Relaxed structures: HfZr3O8

One point defect at a time was put into HfZr3O8: Zr vacancy (8-fold site); H interstitial. The perfect cell has 24 atoms. Its lattice was held, and the atoms relaxed.

A neutral Zr vacancy (8-fold site) in HfZr3O8 (I-42m), 24-atom cell, relaxed in r2SCAN (VASP):
{"group": "Amm2", "cell": {"a": 7.186, "b": 7.186, "c": 10.428}, "sites": [["Hf", "2a", 0, 0, 0.003], ["Hf", "2b", 0.5, 0, 0.4936], ["O", "4c", 0.2473, 0, 0.8601], ["O", "4c", 0.2559, 0, 0.1055], ["O", "4c", 0.2674, 0, 0.618], ["O", "4c", 0.2726, 0, 0.3517], ["O", "4d", 0, 0.2274, 0.1393], ["O", "4d", 0, 0.2322, 0.8787], ["O", "4e", 0.5, 0.2436, 0.6486], ["O", "4e", 0.5, 0.2443, 0.8996], ["Zr", "2b", 0.5, 0, 0.0006], ["Zr", "8f", 0.2391, 0.2494, 0.75]]}

A neutral Zr vacancy (8-fold site) in HfZr3O8 (I-42m), 24-atom cell, relaxed in PBEsol (VASP):
{"group": "Amm2", "cell": {"a": 7.156, "b": 7.156, "c": 10.33}, "sites": [["Hf", "2a", 0, 0, 0.9988], ["Hf", "2b", 0.5, 0, 0.4951], ["O", "4c", 0.2495, 0, 0.8683], ["O", "4c", 0.2555, 0, 0.1127], ["O", "4c", 0.2658, 0, 0.624], ["O", "4c", 0.2705, 0, 0.3578], ["O", "4d", 0, 0.2297, 0.1339], ["O", "4d", 0, 0.2338, 0.8737], ["O", "4e", 0.5, 0.2447, 0.6401], ["O", "4e", 0.5, 0.2451, 0.8916], ["Zr", "2b", 0.5, 0, 0.9991], ["Zr", "8f", 0.2395, 0.2499, 0.2507]]}

A neutral H interstitial in HfZr3O8 (I-42m), 24-atom cell, relaxed in r2SCAN (VASP):
25
Lattice="2.5405 2.5405 -5.214 2.5405 2.5405 5.214 5.0809 -5.0809 0" pbc="T T T"
O 6.455 -1.374 -3.685
O 4.11 0.971 -3.466
H 4.668 0.413 -2.887
O 3.697 -1.121 -1.672
O 6.202 1.384 -1.672
O 6.172 -3.68 -1.518
O 8.761 -1.091 -1.518
O 6.229 -1.148 -1.092
O 3.689 1.392 -1.037
Hf 4.951 0.13 -0.065
Zr 7.485 -2.404 -0.027
O 3.997 -1.426 0.844
O 6.507 1.084 0.844
O 1.382 1.036 0.978
O 4.045 3.699 0.978
O 6.535 -1.454 1.607
O 3.977 1.104 1.611
Zr 4.937 -2.405 2.558
Zr 7.486 0.143 2.558
Zr 2.414 0.261 2.667
Zr 4.82 2.667 2.667
O 6.22 -1.14 4.075
O 3.68 1.401 4.204
Hf 7.43 -2.349 5.141
Zr 4.995 0.086 5.099
